Relaxed structures: Sc3ZrSn2

One point defect at a time was put into Sc3ZrSn2: Zr vacancy; Sc-on-Zr antisite. The perfect cell has 24 atoms. Its lattice was held, and the atoms relaxed.

Sc3ZrSn2 (P-4m2), relaxed in PBEsol:
{"group": "P-4m2", "cell": {"a": 4.2, "c": 7.795}, "sites": [["Sc", "1a", 0, 0, 0], ["Sc", "2g", 0, 0.5, 0.3371], ["Sn", "2g", 0, 0.5, 0.7185], ["Zr", "1b", 0.5, 0.5, 0]]}

Sc3ZrSn2 (P-4m2), relaxed in r2SCAN+SOC:
{"group": "P-4m2", "cell": {"a": 4.262, "c": 7.841}, "sites": [["Sc", "1a", 0, 0, 0], ["Sc", "2g", 0, 0.5, 0.3364], ["Sn", "2g", 0, 0.5, 0.7194], ["Zr", "1b", 0.5, 0.5, 0]]}

A neutral Zr vacancy in Sc3ZrSn2 (P-4m2), 24-atom cell, relaxed in r2SCAN:
{"group": "I-4m2", "cell": {"a": 8.524, "c": 15.69}, "sites": [["Sc", "8h", 0.2254, 0.2746, 0.75], ["Sc", "8i", 0, 0.2501, 0.5775], ["Sc", "8i", 0, 0.2504, 0.0833], ["Sn", "8i", 0, 0.2478, 0.3844], ["Sn", "8i", 0, 0.249, 0.8948], ["Zr", "2c", 0, 0.5, 0.25], ["Zr", "4e", 0, 0, 0.2488]]}

A neutral Zr vacancy in Sc3ZrSn2 (P-4m2), 24-atom cell, relaxed in PBEsol:
{"group": "I-4m2", "cell": {"a": 8.4, "c": 15.59}, "sites": [["Sc", "8g", 0.2258, 0.2258, 0], ["Sc", "8i", 0, 0.246, 0.3339], ["Sc", "8i", 0, 0.25, 0.8252], ["Sn", "8i", 0, 0.2511, 0.1461], ["Sn", "8i", 0, 0.2546, 0.6337], ["Zr", "2b", 0, 0, 0.5], ["Zr", "4f", 0, 0.5, 0.0034]]}

A neutral Zr vacancy in Sc3ZrSn2 (P-4m2), 24-atom cell, relaxed in r2SCAN+SOC:
{"group": "I-4m2", "cell": {"a": 8.523, "c": 15.682}, "sites": [["Sc", "8g", 0.2254, 0.2254, 0], ["Sc", "8i", 0, 0.2496, 0.3333], ["Sc", "8i", 0, 0.25, 0.8274], ["Sn", "8i", 0, 0.2509, 0.1447], ["Sn", "8i", 0, 0.2521, 0.6344], ["Zr", "2b", 0, 0, 0.5], ["Zr", "4f", 0, 0.5, 0.0012]]}

A neutral Sc-on-Zr antisite in Sc3ZrSn2 (P-4m2), 24-atom cell, relaxed in r2SCAN:
{"group": "I-4m2", "cell": {"a": 8.524, "c": 15.69}, "sites": [["Sc", "2d", 0, 0.5, 0.75], ["Sc", "8h", 0.2499, 0.2501, 0.25], ["Sc", "8i", 0, 0.2488, 0.5812], ["Sc", "8i", 0, 0.2488, 0.0818], ["Sn", "8i", 0, 0.2502, 0.3902], ["Sn", "8i", 0, 0.2507, 0.8899], ["Zr", "2c", 0, 0.5, 0.25], ["Zr", "4e", 0, 0, 0.2515]]}

A neutral Sc-on-Zr antisite in Sc3ZrSn2 (P-4m2), 24-atom cell, relaxed in PBEsol:
{"group": "I-4m2", "cell": {"a": 8.4, "c": 15.59}, "sites": [["Sc", "2d", 0, 0.5, 0.75], ["Sc", "8h", 0.2497, 0.2503, 0.25], ["Sc", "8i", 0, 0.2488, 0.5809], ["Sc", "8i", 0, 0.2489, 0.0813], ["Sn", "8i", 0, 0.2503, 0.3907], ["Sn", "8i", 0, 0.2506, 0.8904], ["Zr", "2c", 0, 0.5, 0.25], ["Zr", "4e", 0, 0, 0.2512]]}

A neutral Sc-on-Zr antisite in Sc3ZrSn2 (P-4m2), 24-atom cell, relaxed in r2SCAN+SOC:
{"group": "I-4m2", "cell": {"a": 8.523, "c": 15.682}, "sites": [["Sc", "2a", 0, 0, 0], ["Sc", "8g", 0.2499, 0.2499, 0.5], ["Sc", "8i", 0, 0.2511, 0.8311], ["Sc", "8i", 0, 0.2511, 0.3317], ["Sn", "8i", 0, 0.2494, 0.1399], ["Sn", "8i", 0, 0.2498, 0.6401], ["Zr", "2b", 0, 0, 0.5], ["Zr", "4f", 0, 0.5, 0.5015]]}
